Relaxed structures: InPbS2

In InPbS2, every S atom was replaced by O, Se or Te. Each began in the structure of InPbS2, and the atoms and the lattice relaxed within its symmetry.

InPbS2 (P4/mmm), unstable to distortion according to a learned potential, relaxed in AM05 (VASP):
{"group": "P4/mmm", "cell": {"a": 4.083, "c": 5.798}, "sites": [["In", "1a", 0, 0, 0], ["Pb", "1d", 0.5, 0.5, 0.5], ["S", "1b", 0, 0, 0.5], ["S", "1c", 0.5, 0.5, 0]]}

InPbS2 (P4/mmm), unstable to distortion according to a learned potential, relaxed in r2SCAN (VASP):
{"group": "P4/mmm", "cell": {"a": 4.115, "c": 5.842}, "sites": [["In", "1a", 0, 0, 0], ["Pb", "1d", 0.5, 0.5, 0.5], ["S", "1b", 0, 0, 0.5], ["S", "1c", 0.5, 0.5, 0]]}

InPbS2 (P4/mmm), unstable to distortion according to a learned potential, relaxed in revPBE+D3(BJ) (CP2K):
{"group": "P4/mmm", "cell": {"a": 4.074, "c": 5.773}, "sites": [["In", "1a", 0, 0, 0], ["Pb", "1d", 0.5, 0.5, 0.5], ["S", "1b", 0, 0, 0.5], ["S", "1c", 0.5, 0.5, 0]]}

InPbO2 (P4/mmm), unstable to distortion according to a learned potential, relaxed in AM05 (VASP):
{"group": "P4/mmm", "cell": {"a": 3.577, "c": 5.068}, "sites": [["In", "1a", 0, 0, 0], ["O", "1b", 0, 0, 0.5], ["O", "1c", 0.5, 0.5, 0], ["Pb", "1d", 0.5, 0.5, 0.5]]}

InPbO2 (P4/mmm), unstable to distortion according to a learned potential, relaxed in r2SCAN (VASP):
{"group": "P4/mmm", "cell": {"a": 3.595, "c": 5.083}, "sites": [["In", "1a", 0, 0, 0], ["O", "1b", 0, 0, 0.5], ["O", "1c", 0.5, 0.5, 0], ["Pb", "1d", 0.5, 0.5, 0.5]]}

InPbO2 (P4/mmm), unstable to distortion according to a learned potential, relaxed in revPBE+D3(BJ) (CP2K):
{"group": "P4/mmm", "cell": {"a": 3.6, "c": 5.094}, "sites": [["In", "1a", 0, 0, 0], ["O", "1b", 0, 0, 0.5], ["O", "1c", 0.5, 0.5, 0], ["Pb", "1d", 0.5, 0.5, 0.5]]}

InPbSe2 (P4/mmm), unstable to distortion according to a learned potential, relaxed in AM05 (VASP):
{"group": "P4/mmm", "cell": {"a": 4.235, "c": 6.006}, "sites": [["In", "1a", 0, 0, 0], ["Pb", "1d", 0.5, 0.5, 0.5], ["Se", "1b", 0, 0, 0.5], ["Se", "1c", 0.5, 0.5, 0]]}

InPbSe2 (P4/mmm), unstable to distortion according to a learned potential, relaxed in r2SCAN (VASP):
{"group": "P4/mmm", "cell": {"a": 4.267, "c": 6.055}, "sites": [["In", "1a", 0, 0, 0], ["Pb", "1d", 0.5, 0.5, 0.5], ["Se", "1b", 0, 0, 0.5], ["Se", "1c", 0.5, 0.5, 0]]}

InPbSe2 (P4/mmm), unstable to distortion according to a learned potential, relaxed in revPBE+D3(BJ) (CP2K):
{"group": "P4/mmm", "cell": {"a": 4.22, "c": 5.977}, "sites": [["In", "1a", 0, 0, 0], ["Pb", "1d", 0.5, 0.5, 0.5], ["Se", "1b", 0, 0, 0.5], ["Se", "1c", 0.5, 0.5, 0]]}

InPbTe2 (P4/mmm), relaxed in AM05 (VASP):
{"group": "P4/mmm", "cell": {"a": 4.483, "c": 6.343}, "sites": [["In", "1a", 0, 0, 0], ["Pb", "1d", 0.5, 0.5, 0.5], ["Te", "1b", 0, 0, 0.5], ["Te", "1c", 0.5, 0.5, 0]]}

InPbTe2 (P4/mmm), relaxed in revPBE+D3(BJ) (CP2K):
{"group": "P4/mmm", "cell": {"a": 4.456, "c": 6.315}, "sites": [["In", "1a", 0, 0, 0], ["Pb", "1d", 0.5, 0.5, 0.5], ["Te", "1b", 0, 0, 0.5], ["Te", "1c", 0.5, 0.5, 0]]}

InPbSe2 (P4/mmm), held on the lattice of InPbS2, relaxed in PBEsol (GPAW):
{"group": "P4/mmm", "cell": {"a": 4.068, "c": 5.768}, "sites": [["In", "1a", 0, 0, 0], ["Pb", "1d", 0.5, 0.5, 0.5], ["Se", "1b", 0, 0, 0.5], ["Se", "1c", 0.5, 0.5, 0]]}

InPbSe2 (P4/mmm), held on the lattice of InPbS2, relaxed in AM05 (VASP):
{"group": "P4/mmm", "cell": {"a": 4.084, "c": 5.796}, "sites": [["In", "1a", 0, 0, 0], ["Pb", "1d", 0.5, 0.5, 0.5], ["Se", "1b", 0, 0, 0.5], ["Se", "1c", 0.5, 0.5, 0]]}

InPbSe2 (P4/mmm), held on the lattice of InPbS2, relaxed in r2SCAN (VASP):
{"group": "P4/mmm", "cell": {"a": 4.115, "c": 5.841}, "sites": [["In", "1a", 0, 0, 0], ["Pb", "1d", 0.5, 0.5, 0.5], ["Se", "1b", 0, 0, 0.5], ["Se", "1c", 0.5, 0.5, 0]]}

InPbSe2 (P4/mmm), held on the lattice of InPbS2, relaxed in revPBE+D3(BJ) (CP2K):
{"group": "P4/mmm", "cell": {"a": 4.074, "c": 5.774}, "sites": [["In", "1a", 0, 0, 0], ["Pb", "1d", 0.5, 0.5, 0.5], ["Se", "1b", 0, 0, 0.5], ["Se", "1c", 0.5, 0.5, 0]]}
